Relaxed structures: InSe

In InSe, every Se atom was replaced by S or Te. Each began in the structure of InSe, and the atoms and the lattice relaxed within its symmetry.

InTe (R3m), held on the lattice of InSe, relaxed in PBE+D3(BJ) (VASP):
{"group": "R3m", "cell": {"a": 4.038, "c": 24.916}, "sites": [["In", "3a", 0, 0, 0.89], ["In", "3a", 0, 0, 0.9975], ["Te", "3a", 0, 0, 0.1637], ["Te", "3a", 0, 0, 0.3912]]}
